Relaxed structures: Bi3Sb3Se2Te7

In Bi3Sb3Se2Te7, one Te atom in 21 (site 3 of 7) was replaced by P, As or I. All runs used one cell of 45 atoms, in which the atoms and the lattice relaxed.

Bi3Sb3Se2Te7 (P3m1), relaxed in r2SCAN+D3(BJ):
{"group": "P3m1", "cell": {"a": 4.283, "c": 30.698}, "sites": [["Bi", "1a", 0, 0, 0.5937], ["Bi", "1b", "1/3", "2/3", 0.7299], ["Bi", "1c", "2/3", "1/3", 0.2657], ["Sb", "1a", 0, 0, 0.3983], ["Sb", "1b", "1/3", "2/3", 0.942], ["Sb", "1c", "2/3", "1/3", 0.0709], ["Se", "1b", "1/3", "2/3", 0.1165], ["Se", "1b", "1/3", "2/3", 0.5458], ["Te", "1a", 0, 0, 0.0064], ["Te", "1a", 0, 0, 0.2082], ["Te", "1a", 0, 0, 0.7875], ["Te", "1b", "1/3", "2/3", 0.3339], ["Te", "1c", "2/3", "1/3", 0.453], ["Te", "1c", "2/3", "1/3", 0.6617], ["Te", "1c", "2/3", "1/3", 0.8864]]}

Bi3Sb3Se2Te7 (P3m1), relaxed in rVV10:
{"group": "P3m1", "cell": {"a": 4.387, "c": 30.388}, "sites": [["Bi", "1a", 0, 0, 0.5919], ["Bi", "1b", "1/3", "2/3", 0.2641], ["Bi", "1c", "2/3", "1/3", 0.7313], ["Sb", "1a", 0, 0, 0.4006], ["Sb", "1b", "1/3", "2/3", 0.0729], ["Sb", "1c", "2/3", "1/3", 0.9399], ["Se", "1c", "2/3", "1/3", 0.12], ["Se", "1c", "2/3", "1/3", 0.5424], ["Te", "1a", 0, 0, 0.0064], ["Te", "1a", 0, 0, 0.2052], ["Te", "1a", 0, 0, 0.7902], ["Te", "1b", "1/3", "2/3", 0.4566], ["Te", "1b", "1/3", "2/3", 0.6614], ["Te", "1b", "1/3", "2/3", 0.8831], ["Te", "1c", "2/3", "1/3", 0.3339]]}

Bi3Sb3Se2Te7 (P3m1), relaxed in HSE06+D3(BJ):
{"group": "P3m1", "cell": {"a": 4.213, "c": 29.41}, "sites": [["Bi", "1a", 0, 0, 0.4077], ["Bi", "1b", "1/3", "2/3", 0.7363], ["Bi", "1c", "2/3", "1/3", 0.2677], ["Sb", "1a", 0, 0, 0.6], ["Sb", "1b", "1/3", "2/3", 0.9278], ["Sb", "1c", "2/3", "1/3", 0.06], ["Se", "1c", "2/3", "1/3", 0.458], ["Se", "1c", "2/3", "1/3", 0.8801], ["Te", "1a", 0, 0, 0.2076], ["Te", "1a", 0, 0, 0.7963], ["Te", "1a", 0, 0, 0.9938], ["Te", "1b", "1/3", "2/3", 0.1177], ["Te", "1b", "1/3", "2/3", 0.3378], ["Te", "1b", "1/3", "2/3", 0.5432], ["Te", "1c", "2/3", "1/3", 0.6661]]}

P substituting for Te (site 3 of 7) in Bi3Sb3Se2Te7 (P3m1), 1 in 21, relaxed in r2SCAN+D3(BJ):
{"group": "P31m", "cell": {"a": 7.373, "c": 30.446}, "sites": [["Bi", "1a", 0, 0, 0.4019], ["Bi", "2b", "1/3", "2/3", 0.4053], ["Bi", "3c", 0, 0.3083, 0.2644], ["Bi", "3c", 0, 0.6669, 0.7344], ["P", "1a", 0, 0, 0.2164], ["Sb", "1a", 0, 0, 0.5989], ["Sb", "2b", "1/3", "2/3", 0.5989], ["Sb", "3c", 0, 0.3327, 0.0629], ["Sb", "3c", 0, 0.6645, 0.9316], ["Se", "3c", 0, 0.3345, 0.4543], ["Se", "3c", 0, 0.3353, 0.8846], ["Te", "1a", 0, 0, 0.7932], ["Te", "1a", 0, 0, 0.9969], ["Te", "2b", "1/3", "2/3", 0.2091], ["Te", "2b", "1/3", "2/3", 0.7929], ["Te", "2b", "1/3", "2/3", 0.9957], ["Te", "3c", 0, 0.3337, 0.6646], ["Te", "3c", 0, 0.6654, 0.3373], ["Te", "3c", 0, 0.6669, 0.5434], ["Te", "3c", 0, 0.6706, 0.1189]]}

P substituting for Te (site 3 of 7) in Bi3Sb3Se2Te7 (P3m1), 1 in 21, relaxed in rVV10:
{"group": "P31m", "cell": {"a": 7.553, "c": 30.325}, "sites": [["Bi", "1a", 0, 0, 0.4031], ["Bi", "2b", "1/3", "2/3", 0.4066], ["Bi", "3c", 0, 0.3072, 0.2631], ["Bi", "3c", 0, 0.6667, 0.7364], ["P", "1a", 0, 0, 0.2138], ["Sb", "1a", 0, 0, 0.5979], ["Sb", "2b", "1/3", "2/3", 0.598], ["Sb", "3c", 0, 0.3339, 0.0638], ["Sb", "3c", 0, 0.6655, 0.9292], ["Se", "3c", 0, 0.3341, 0.4567], ["Se", "3c", 0, 0.3342, 0.881], ["Te", "1a", 0, 0, 0.796], ["Te", "1a", 0, 0, 0.9961], ["Te", "2b", "1/3", "2/3", 0.2074], ["Te", "2b", "1/3", "2/3", 0.7959], ["Te", "2b", "1/3", "2/3", 0.995], ["Te", "3c", 0, 0.3334, 0.6657], ["Te", "3c", 0, 0.6647, 0.3375], ["Te", "3c", 0, 0.667, 0.5415], ["Te", "3c", 0, 0.6715, 0.1207]]}

P substituting for Te (site 3 of 7) in Bi3Sb3Se2Te7 (P3m1), 1 in 21, relaxed in HSE06+D3(BJ):
{"group": "P31m", "cell": {"a": 7.253, "c": 29.243}, "sites": [["Bi", "1a", 0, 0, 0.4029], ["Bi", "2b", "1/3", "2/3", 0.4062], ["Bi", "3c", 0, 0.3077, 0.2623], ["Bi", "3c", 0, 0.6668, 0.7367], ["P", "1a", 0, 0, 0.211], ["Sb", "1a", 0, 0, 0.5984], ["Sb", "2b", "1/3", "2/3", 0.5984], ["Sb", "3c", 0, 0.3347, 0.0639], ["Sb", "3c", 0, 0.6661, 0.9297], ["Se", "3c", 0, 0.3327, 0.4575], ["Se", "3c", 0, 0.3336, 0.8806], ["Te", "1a", 0, 0, 0.7978], ["Te", "1a", 0, 0, 0.9962], ["Te", "2b", "1/3", "2/3", 0.2054], ["Te", "2b", "1/3", "2/3", 0.7976], ["Te", "2b", "1/3", "2/3", 0.9953], ["Te", "3c", 0, 0.3335, 0.666], ["Te", "3c", 0, 0.6627, 0.3365], ["Te", "3c", 0, 0.6668, 0.541], ["Te", "3c", 0, 0.6725, 0.1219]]}

As substituting for Te (site 3 of 7) in Bi3Sb3Se2Te7 (P3m1), 1 in 21, relaxed in r2SCAN+D3(BJ):
{"group": "P31m", "cell": {"a": 7.383, "c": 30.443}, "sites": [["As", "1a", 0, 0, 0.2131], ["Bi", "1a", 0, 0, 0.4025], ["Bi", "2b", "1/3", "2/3", 0.4055], ["Bi", "3c", 0, 0.3126, 0.265], ["Bi", "3c", 0, 0.6666, 0.7343], ["Sb", "1a", 0, 0, 0.5988], ["Sb", "2b", "1/3", "2/3", 0.599], ["Sb", "3c", 0, 0.3317, 0.0626], ["Sb", "3c", 0, 0.6635, 0.9314], ["Se", "3c", 0, 0.335, 0.4546], ["Se", "3c", 0, 0.336, 0.8846], ["Te", "1a", 0, 0, 0.7928], ["Te", "1a", 0, 0, 0.997], ["Te", "2b", "1/3", "2/3", 0.2097], ["Te", "2b", "1/3", "2/3", 0.7927], ["Te", "2b", "1/3", "2/3", 0.9956], ["Te", "3c", 0, 0.3333, 0.6646], ["Te", "3c", 0, 0.6666, 0.3378], ["Te", "3c", 0, 0.6668, 0.5435], ["Te", "3c", 0, 0.6703, 0.1186]]}

As substituting for Te (site 3 of 7) in Bi3Sb3Se2Te7 (P3m1), 1 in 21, relaxed in rVV10:
{"group": "P31m", "cell": {"a": 7.563, "c": 30.314}, "sites": [["As", "1a", 0, 0, 0.2101], ["Bi", "1a", 0, 0, 0.4039], ["Bi", "2b", "1/3", "2/3", 0.4069], ["Bi", "3c", 0, 0.3123, 0.2638], ["Bi", "3c", 0, 0.6668, 0.7364], ["Sb", "1a", 0, 0, 0.5979], ["Sb", "2b", "1/3", "2/3", 0.5981], ["Sb", "3c", 0, 0.333, 0.0633], ["Sb", "3c", 0, 0.6649, 0.929], ["Se", "3c", 0, 0.3346, 0.8809], ["Se", "3c", 0, 0.3351, 0.4571], ["Te", "1a", 0, 0, 0.7961], ["Te", "1a", 0, 0, 0.996], ["Te", "2b", "1/3", "2/3", 0.208], ["Te", "2b", "1/3", "2/3", 0.7958], ["Te", "2b", "1/3", "2/3", 0.9948], ["Te", "3c", 0, 0.3337, 0.6658], ["Te", "3c", 0, 0.6665, 0.3381], ["Te", "3c", 0, 0.6671, 0.5417], ["Te", "3c", 0, 0.671, 0.1203]]}

As substituting for Te (site 3 of 7) in Bi3Sb3Se2Te7 (P3m1), 1 in 21, relaxed in HSE06+D3(BJ):
{"group": "P31m", "cell": {"a": 7.261, "c": 29.227}, "sites": [["As", "1a", 0, 0, 0.2075], ["Bi", "1a", 0, 0, 0.4036], ["Bi", "2b", "1/3", "2/3", 0.4065], ["Bi", "3c", 0, 0.312, 0.263], ["Bi", "3c", 0, 0.6665, 0.7366], ["Sb", "1a", 0, 0, 0.5985], ["Sb", "2b", "1/3", "2/3", 0.5984], ["Sb", "3c", 0, 0.334, 0.0635], ["Sb", "3c", 0, 0.6658, 0.9295], ["Se", "3c", 0, 0.3332, 0.4579], ["Se", "3c", 0, 0.3339, 0.8805], ["Te", "1a", 0, 0, 0.7975], ["Te", "1a", 0, 0, 0.996], ["Te", "2b", "1/3", "2/3", 0.2058], ["Te", "2b", "1/3", "2/3", 0.7975], ["Te", "2b", "1/3", "2/3", 0.9951], ["Te", "3c", 0, 0.3333, 0.666], ["Te", "3c", 0, 0.664, 0.337], ["Te", "3c", 0, 0.6668, 0.5411], ["Te", "3c", 0, 0.6717, 0.1216]]}

I substituting for Te (site 3 of 7) in Bi3Sb3Se2Te7 (P3m1), 1 in 21, relaxed in r2SCAN+D3(BJ):
{"group": "P31m", "cell": {"a": 7.464, "c": 30.636}, "sites": [["Bi", "1a", 0, 0, 0.4136], ["Bi", "2b", "1/3", "2/3", 0.4068], ["Bi", "3c", 0, 0.3535, 0.273], ["Bi", "3c", 0, 0.6668, 0.7345], ["I", "1a", 0, 0, 0.2111], ["Sb", "1a", 0, 0, 0.6024], ["Sb", "2b", "1/3", "2/3", 0.6022], ["Sb", "3c", 0, 0.3363, 0.0562], ["Sb", "3c", 0, 0.671, 0.9279], ["Se", "3c", 0, 0.3301, 0.8827], ["Se", "3c", 0, 0.3375, 0.4552], ["Te", "1a", 0, 0, 0.7916], ["Te", "1a", 0, 0, 0.991], ["Te", "2b", "1/3", "2/3", 0.214], ["Te", "2b", "1/3", "2/3", 0.7916], ["Te", "2b", "1/3", "2/3", 0.9924], ["Te", "3c", 0, 0.3337, 0.6659], ["Te", "3c", 0, 0.6642, 0.111], ["Te", "3c", 0, 0.667, 0.3381], ["Te", "3c", 0, 0.6674, 0.5476]]}

I substituting for Te (site 3 of 7) in Bi3Sb3Se2Te7 (P3m1), 1 in 21, relaxed in rVV10:
{"group": "P31m", "cell": {"a": 7.638, "c": 30.375}, "sites": [["Bi", "1a", 0, 0, 0.4144], ["Bi", "2b", "1/3", "2/3", 0.4087], ["Bi", "3c", 0, 0.3535, 0.2718], ["Bi", "3c", 0, 0.6669, 0.7362], ["I", "1a", 0, 0, 0.2094], ["Sb", "1a", 0, 0, 0.6005], ["Sb", "2b", "1/3", "2/3", 0.6003], ["Sb", "3c", 0, 0.3346, 0.0581], ["Sb", "3c", 0, 0.669, 0.9259], ["Se", "3c", 0, 0.3324, 0.8792], ["Se", "3c", 0, 0.3357, 0.4583], ["Te", "1a", 0, 0, 0.7946], ["Te", "1a", 0, 0, 0.9913], ["Te", "2b", "1/3", "2/3", 0.2112], ["Te", "2b", "1/3", "2/3", 0.7945], ["Te", "2b", "1/3", "2/3", 0.9923], ["Te", "3c", 0, 0.3338, 0.6659], ["Te", "3c", 0, 0.6639, 0.1141], ["Te", "3c", 0, 0.6668, 0.3382], ["Te", "3c", 0, 0.6674, 0.5443]]}
